Relaxed structures: RuSi

In RuSi, one Si atom in 16 was replaced by Ga, Ge or As. All runs used one cell of 32 atoms, in which the atoms and the lattice relaxed.

Ga substituting for Si in RuSi (Pm-3m), 1 in 16, relaxed in r2SCAN (VASP):
{"group": "Fm-3m", "cell": {"a": 11.68}, "sites": [["Ga", "4a", 0, 0, 0], ["Ru", "32f", 0.1245, 0.1245, 0.3755], ["Ru", "32f", 0.127, 0.127, 0.127], ["Si", "4b", 0, 0, 0.5], ["Si", "8c", 0.25, 0.25, 0.25], ["Si", "24d", 0, 0.25, 0.25], ["Si", "24e", 0, 0, 0.2495]]}

Ga substituting for Si in RuSi (Pm-3m), 1 in 16, relaxed in PBEsol (GPAW):
{"group": "Fm-3m", "cell": {"a": 11.672}, "sites": [["Ga", "4b", 0, 0, 0.5], ["Ru", "32f", 0.1245, 0.1245, 0.1245], ["Ru", "32f", 0.127, 0.127, 0.373], ["Si", "4a", 0, 0, 0], ["Si", "8c", 0.25, 0.25, 0.25], ["Si", "24d", 0, 0.25, 0.25], ["Si", "24e", 0, 0, 0.2506]]}

Ge substituting for Si in RuSi (Pm-3m), 1 in 16, relaxed in r2SCAN (VASP):
{"group": "Fm-3m", "cell": {"a": 11.692}, "sites": [["Ge", "4a", 0, 0, 0], ["Ru", "32f", 0.1247, 0.1247, 0.3753], ["Ru", "32f", 0.1264, 0.1264, 0.1264], ["Si", "4b", 0, 0, 0.5], ["Si", "8c", 0.25, 0.25, 0.25], ["Si", "24d", 0, 0.25, 0.25], ["Si", "24e", 0, 0, 0.2515]]}

Ge substituting for Si in RuSi (Pm-3m), 1 in 16, relaxed in PBEsol (GPAW):
{"group": "Fm-3m", "cell": {"a": 11.684}, "sites": [["Ge", "4a", 0, 0, 0], ["Ru", "32f", 0.1247, 0.1247, 0.3753], ["Ru", "32f", 0.1263, 0.1263, 0.1263], ["Si", "4b", 0, 0, 0.5], ["Si", "8c", 0.25, 0.25, 0.25], ["Si", "24d", 0, 0.25, 0.25], ["Si", "24e", 0, 0, 0.2512]]}

As substituting for Si in RuSi (Pm-3m), 1 in 16, relaxed in r2SCAN (VASP):
{"group": "Fm-3m", "cell": {"a": 11.702}, "sites": [["As", "4b", 0, 0, 0.5], ["Ru", "32f", 0.1248, 0.1248, 0.1248], ["Ru", "32f", 0.1262, 0.1262, 0.3738], ["Si", "4a", 0, 0, 0], ["Si", "8c", 0.25, 0.25, 0.25], ["Si", "24d", 0, 0.25, 0.25], ["Si", "24e", 0, 0, 0.2469]]}
